Relaxed structures: PbTiO3

Biaxial strain was applied to PbTiO3 in the (100) plane. Positive strain is tensile. Indices refer to the conventional cell of the ordered crystal (P21/m). The atoms and the rest of the lattice relaxed, so that the only stress is the imposed one.

PbTiO3 (P21/m), relaxed in r2SCAN+SOC (our DFT code):
{"group": "P2_1/m", "cell": {"a": 6.214, "b": 3.836, "c": 6.646, "beta": 106.05}, "sites": [["O", "2e", 0.1688, 0.75, 0.6302], ["O", "2e", 0.3277, 0.25, 0.3152], ["O", "2e", 0.4581, 0.25, 0.8799], ["Pb", "2e", 0.078, 0.75, 0.2827], ["Ti", "2e", 0.4556, 0.75, 0.8084]]}

PbTiO3 (P21/m), relaxed in r2SCAN-L (VASP):
{"group": "P2_1/m", "cell": {"a": 6.205, "b": 3.847, "c": 6.686, "beta": 105.99}, "sites": [["O", "2e", 0.1666, 0.75, 0.6324], ["O", "2e", 0.3275, 0.25, 0.314], ["O", "2e", 0.453, 0.25, 0.8803], ["Pb", "2e", 0.0742, 0.75, 0.2819], ["Ti", "2e", 0.455, 0.75, 0.8093]]}

PbTiO3 (P21/m), -3% biaxial strain in the (100) plane, relaxed in r2SCAN (our DFT code):
{"group": "P2_1/m", "cell": {"a": 6.267, "b": 3.725, "c": 6.478, "beta": 103.03}, "sites": [["O", "2e", 0.1577, 0.75, 0.6314], ["O", "2e", 0.3441, 0.25, 0.3299], ["O", "2e", 0.4218, 0.25, 0.8851], ["Pb", "2e", 0.0776, 0.75, 0.2775], ["Ti", "2e", 0.443, 0.75, 0.8025]]}

PbTiO3 (P21/m), -3% biaxial strain in the (100) plane, relaxed in PBEsol (our DFT code):
{"group": "P2_1/m", "cell": {"a": 6.239, "b": 3.699, "c": 6.519, "beta": 103.33}, "sites": [["O", "2e", 0.1579, 0.75, 0.6311], ["O", "2e", 0.3424, 0.25, 0.3268], ["O", "2e", 0.4179, 0.25, 0.8864], ["Pb", "2e", 0.0738, 0.75, 0.277], ["Ti", "2e", 0.4436, 0.75, 0.8037]]}

PbTiO3 (P21/m), -3% biaxial strain in the (100) plane, relaxed in r2SCAN-L (VASP):
{"group": "P2_1/m", "cell": {"a": 6.27, "b": 3.732, "c": 6.485, "beta": 102.81}, "sites": [["O", "2e", 0.1567, 0.75, 0.6327], ["O", "2e", 0.3444, 0.25, 0.332], ["O", "2e", 0.4209, 0.25, 0.8855], ["Pb", "2e", 0.0778, 0.75, 0.2768], ["Ti", "2e", 0.4423, 0.75, 0.8024]]}

PbTiO3 (P21/m), -3% biaxial strain in the (100) plane, relaxed in HSE06 (our DFT code):
{"group": "P2_1/m", "cell": {"a": 6.299, "b": 3.721, "c": 6.617, "beta": 104.6}, "sites": [["O", "2e", 0.1645, 0.75, 0.6299], ["O", "2e", 0.3399, 0.25, 0.3168], ["O", "2e", 0.4288, 0.25, 0.8849], ["Pb", "2e", 0.0762, 0.75, 0.283], ["Ti", "2e", 0.4473, 0.75, 0.8059]]}

PbTiO3 (P21/m), -1.5% biaxial strain in the (100) plane, relaxed in r2SCAN (our DFT code):
{"group": "P2_1/m", "cell": {"a": 6.233, "b": 3.782, "c": 6.578, "beta": 104.55}, "sites": [["O", "2e", 0.1623, 0.75, 0.6313], ["O", "2e", 0.3364, 0.25, 0.3214], ["O", "2e", 0.4364, 0.25, 0.8817], ["Pb", "2e", 0.0759, 0.75, 0.2805], ["Ti", "2e", 0.4489, 0.75, 0.8057]]}

PbTiO3 (P21/m), -1.5% biaxial strain in the (100) plane, relaxed in PBEsol (our DFT code):
{"group": "P2_1/m", "cell": {"a": 6.202, "b": 3.756, "c": 6.62, "beta": 104.73}, "sites": [["O", "2e", 0.1616, 0.75, 0.6311], ["O", "2e", 0.3354, 0.25, 0.3182], ["O", "2e", 0.43, 0.25, 0.8831], ["Pb", "2e", 0.0715, 0.75, 0.2802], ["Ti", "2e", 0.449, 0.75, 0.8071]]}

PbTiO3 (P21/m), -1.5% biaxial strain in the (100) plane, relaxed in r2SCAN-L (VASP):
{"group": "P2_1/m", "cell": {"a": 6.238, "b": 3.789, "c": 6.585, "beta": 104.42}, "sites": [["O", "2e", 0.1609, 0.75, 0.6326], ["O", "2e", 0.337, 0.25, 0.3233], ["O", "2e", 0.4355, 0.25, 0.8817], ["Pb", "2e", 0.076, 0.75, 0.2797], ["Ti", "2e", 0.4482, 0.75, 0.8057]]}

PbTiO3 (P21/m), -1.5% biaxial strain in the (100) plane, relaxed in HSE06 (our DFT code):
{"group": "P2_1/m", "cell": {"a": 6.266, "b": 3.779, "c": 6.721, "beta": 105.94}, "sites": [["O", "2e", 0.1697, 0.75, 0.6306], ["O", "2e", 0.3319, 0.25, 0.3085], ["O", "2e", 0.4439, 0.25, 0.883], ["Pb", "2e", 0.0768, 0.75, 0.2866], ["Ti", "2e", 0.453, 0.75, 0.8095]]}

PbTiO3 (P21/m), +1.5% biaxial strain in the (100) plane, relaxed in r2SCAN (our DFT code):
{"group": "P2_1/m", "cell": {"a": 6.157, "b": 3.898, "c": 6.778, "beta": 107.15}, "sites": [["O", "2e", 0.1716, 0.75, 0.6321], ["O", "2e", 0.3213, 0.25, 0.3047], ["O", "2e", 0.4643, 0.25, 0.881], ["Pb", "2e", 0.076, 0.75, 0.2863], ["Ti", "2e", 0.4597, 0.75, 0.8137]]}

PbTiO3 (P21/m), +1.5% biaxial strain in the (100) plane, relaxed in PBEsol (our DFT code):
{"group": "P2_1/m", "cell": {"a": 6.123, "b": 3.871, "c": 6.822, "beta": 107.28}, "sites": [["O", "2e", 0.1696, 0.75, 0.6322], ["O", "2e", 0.3193, 0.25, 0.2994], ["O", "2e", 0.4541, 0.25, 0.8812], ["Pb", "2e", 0.0691, 0.75, 0.2863], ["Ti", "2e", 0.4596, 0.75, 0.8153]]}

PbTiO3 (P21/m), +1.5% biaxial strain in the (100) plane, relaxed in r2SCAN-L (VASP):
{"group": "P2_1/m", "cell": {"a": 6.161, "b": 3.905, "c": 6.785, "beta": 107.17}, "sites": [["O", "2e", 0.1703, 0.75, 0.6329], ["O", "2e", 0.3204, 0.25, 0.3054], ["O", "2e", 0.464, 0.25, 0.8808], ["Pb", "2e", 0.0736, 0.75, 0.2847], ["Ti", "2e", 0.4599, 0.75, 0.8135]]}

PbTiO3 (P21/m), +1.5% biaxial strain in the (100) plane, relaxed in HSE06 (our DFT code):
{"group": "P2_1/m", "cell": {"a": 6.188, "b": 3.894, "c": 6.927, "beta": 108.09}, "sites": [["O", "2e", 0.1785, 0.75, 0.6329], ["O", "2e", 0.3173, 0.25, 0.2914], ["O", "2e", 0.466, 0.25, 0.8842], ["Pb", "2e", 0.0781, 0.75, 0.2932], ["Ti", "2e", 0.4628, 0.75, 0.8181]]}

PbTiO3 (P21/m), +3% biaxial strain in the (100) plane, relaxed in r2SCAN (our DFT code):
{"group": "P2_1/m", "cell": {"a": 6.109, "b": 3.955, "c": 6.878, "beta": 107.99}, "sites": [["O", "2e", 0.1731, 0.75, 0.6328], ["O", "2e", 0.3161, 0.25, 0.2962], ["O", "2e", 0.4674, 0.25, 0.8821], ["Pb", "2e", 0.0755, 0.75, 0.2896], ["Ti", "2e", 0.4626, 0.75, 0.818]]}

PbTiO3 (P21/m), +3% biaxial strain in the (100) plane, relaxed in PBEsol (our DFT code):
{"group": "P2_1/m", "cell": {"a": 6.074, "b": 3.928, "c": 6.923, "beta": 108.25}, "sites": [["O", "2e", 0.172, 0.75, 0.633], ["O", "2e", 0.3117, 0.25, 0.2889], ["O", "2e", 0.4587, 0.25, 0.8818], ["Pb", "2e", 0.0672, 0.75, 0.2893], ["Ti", "2e", 0.4635, 0.75, 0.8198]]}

PbTiO3 (P21/m), +3% biaxial strain in the (100) plane, relaxed in r2SCAN+SOC (our DFT code):
{"group": "P2_1/m", "cell": {"a": 6.125, "b": 3.951, "c": 6.848, "beta": 107.93}, "sites": [["O", "2e", 0.1748, 0.75, 0.6314], ["O", "2e", 0.3166, 0.25, 0.2991], ["O", "2e", 0.4721, 0.25, 0.882], ["Pb", "2e", 0.0786, 0.75, 0.2893], ["Ti", "2e", 0.4631, 0.75, 0.8171]]}

PbTiO3 (P21/m), +3% biaxial strain in the (100) plane, relaxed in r2SCAN-L (VASP):
{"group": "P2_1/m", "cell": {"a": 6.112, "b": 3.963, "c": 6.886, "beta": 108.07}, "sites": [["O", "2e", 0.172, 0.75, 0.6334], ["O", "2e", 0.3146, 0.25, 0.2959], ["O", "2e", 0.4673, 0.25, 0.8817], ["Pb", "2e", 0.0727, 0.75, 0.2877], ["Ti", "2e", 0.4629, 0.75, 0.818]]}

PbTiO3 (P21/m), +3% biaxial strain in the (100) plane, relaxed in HSE06 (our DFT code):
{"group": "P2_1/m", "cell": {"a": 6.129, "b": 3.951, "c": 7.029, "beta": 108.76}, "sites": [["O", "2e", 0.1783, 0.75, 0.6341], ["O", "2e", 0.3125, 0.25, 0.2823], ["O", "2e", 0.4643, 0.25, 0.885], ["Pb", "2e", 0.0762, 0.75, 0.2966], ["Ti", "2e", 0.4648, 0.75, 0.8224]]}

PbTiO3 (P21/m), +3% biaxial strain in the (100) plane, other dimensions held, relaxed in r2SCAN (our DFT code):
{"group": "P2_1/m", "cell": {"a": 6.215, "b": 3.955, "c": 6.878, "beta": 106.55}, "sites": [["O", "2e", 0.1768, 0.75, 0.6358], ["O", "2e", 0.3204, 0.25, 0.2967], ["O", "2e", 0.4639, 0.25, 0.8829], ["Pb", "2e", 0.0834, 0.75, 0.2947], ["Ti", "2e", 0.4597, 0.75, 0.8181]]}

PbTiO3 (P21/m), +3% biaxial strain in the (100) plane, other dimensions held, relaxed in PBEsol (our DFT code):
{"group": "P2_1/m", "cell": {"a": 6.18, "b": 3.928, "c": 6.922, "beta": 106.57}, "sites": [["O", "2e", 0.1735, 0.75, 0.638], ["O", "2e", 0.3217, 0.25, 0.2951], ["O", "2e", 0.4562, 0.25, 0.8832], ["Pb", "2e", 0.0808, 0.75, 0.2973], ["Ti", "2e", 0.4586, 0.75, 0.8196]]}

PbTiO3 (P21/m), +3% biaxial strain in the (100) plane, other dimensions held, relaxed in r2SCAN-L (VASP):
{"group": "P2_1/m", "cell": {"a": 6.22, "b": 3.963, "c": 6.885, "beta": 106.46}, "sites": [["O", "2e", 0.1752, 0.75, 0.6373], ["O", "2e", 0.3206, 0.25, 0.2985], ["O", "2e", 0.4638, 0.25, 0.8827], ["Pb", "2e", 0.0827, 0.75, 0.294], ["Ti", "2e", 0.4594, 0.75, 0.818]]}

PbTiO3 (P21/m), +3% biaxial strain in the (100) plane, other dimensions held, relaxed in HSE06 (our DFT code):
{"group": "P2_1/m", "cell": {"a": 6.246, "b": 3.951, "c": 7.029, "beta": 107.52}, "sites": [["O", "2e", 0.184, 0.75, 0.6378], ["O", "2e", 0.3176, 0.25, 0.2858], ["O", "2e", 0.4677, 0.25, 0.8863], ["Pb", "2e", 0.0892, 0.75, 0.3028], ["Ti", "2e", 0.4627, 0.75, 0.8223]]}
